Relaxed structures: Cd2Zn3S4Se

Films of Cd2Zn3S4Se with (100) faces were cut to different thicknesses. Each has the bulk's composition, and bare surfaces. Indices refer to the conventional cell of the ordered crystal (I-4m2). The in-plane lattice was held at the bulk's, and all atoms relaxed.

Cd2Zn3S4Se (I-4m2), relaxed in PBEsol (VASP):
{"group": "I-4m2", "cell": {"a": 3.943, "c": 28.269}, "sites": [["Cd", "4e", 0, 0, 0.0997], ["S", "4f", 0, 0.5, 0.0447], ["S", "4f", 0, 0.5, 0.6549], ["Se", "2c", 0, 0.5, 0.25], ["Zn", "2b", 0, 0, 0.5], ["Zn", "4e", 0, 0, 0.3004]]}

The (100) surface of Cd2Zn3S4Se (I-4m2), 3.9 Å film, relaxed in PBEsol (VASP):
20
Lattice="3.9433 0 0 0 28.2688 0 0 0 14.9718" pbc="T T F"
Se 0 6.887 6.089
S 0 1.119 6.413
S 0 12.598 6.43
S 0 18.464 6.365
S 0 23.513 6.366
Zn 1.972 5.932 7.051
Zn 1.972 0.223 7.16
Cd 1.972 17.282 7.21
Zn 1.972 22.694 7.202
Cd 1.972 11.431 7.286
Cd 0 25.565 7.686
Cd 0 3.147 7.762
Zn 0 8.56 7.77
Zn 0 14.357 7.812
Zn 0 20.066 7.921
S 1.972 26.732 8.541
S 1.972 4.329 8.607
S 1.972 9.379 8.606
S 1.972 15.253 8.559
Se 1.972 21.022 8.883

The (100) surface of Cd2Zn3S4Se (I-4m2), 5.9 Å film, relaxed in PBEsol (VASP):
30
Lattice="3.9433 0 0 0 28.2688 0 0 0 16.9435" pbc="T T F"
S 0 1.226 6.33
Se 0 7.038 6.32
S 0 23.897 6.324
S 0 12.82 6.412
S 0 18.512 6.418
Zn 1.972 0.229 6.889
Zn 1.972 5.874 6.937
Cd 1.972 11.468 6.866
Cd 1.972 17.155 6.868
Zn 1.972 22.887 6.858
Cd 0 2.58 8.472
S 1.972 4.185 8.472
Zn 0 8.229 8.472
S 1.972 9.551 8.472
Zn 0 13.92 8.472
S 1.972 15.239 8.472
Zn 0 19.609 8.472
Se 1.972 21.094 8.472
Cd 0 25.238 8.472
S 1.972 26.841 8.472
Zn 1.972 5.874 10.007
Zn 1.972 0.229 10.054
Cd 1.972 11.468 10.078
Cd 1.972 17.155 10.075
Zn 1.972 22.887 10.086
S 0 12.82 10.532
S 0 18.512 10.525
S 0 1.226 10.613
Se 0 7.038 10.624
S 0 23.897 10.62

The (100) surface of Cd2Zn3S4Se (I-4m2), 7.9 Å film, relaxed in PBEsol (VASP):
40
Lattice="3.9433 0 0 0 28.2688 0 0 0 18.9153" pbc="T T F"
S 0 1.167 6.334
Se 0 7.014 6.328
S 0 18.508 6.329
S 0 23.863 6.261
S 0 12.873 6.357
Zn 1.972 22.896 6.882
Zn 1.972 0.234 7.012
Cd 1.972 11.583 6.985
Cd 1.972 17.219 6.969
Zn 1.972 5.938 7.108
Cd 0 2.698 8.308
Zn 0 8.363 8.341
Zn 0 14.03 8.332
Zn 0 19.689 8.28
Cd 0 25.293 8.306
S 1.972 9.646 8.505
S 1.972 15.308 8.518
Se 1.972 21.128 8.497
S 1.972 4.251 8.625
S 1.972 26.853 8.587
S 0 12.718 10.329
S 0 18.385 10.291
S 0 1.174 10.397
Se 0 6.994 10.418
S 0 23.78 10.41
Zn 1.972 5.555 10.635
Cd 1.972 11.159 10.61
Cd 1.972 16.832 10.607
Zn 1.972 22.497 10.575
Zn 1.972 28.164 10.583
Zn 0 20.072 11.807
Cd 0 3.085 11.947
Zn 0 14.368 11.903
Cd 0 25.718 11.93
Zn 0 8.762 12.033
S 1.972 4.374 12.586
S 1.972 15.302 12.581
Se 1.972 21.148 12.588
S 1.972 27.008 12.558
S 1.972 9.728 12.654
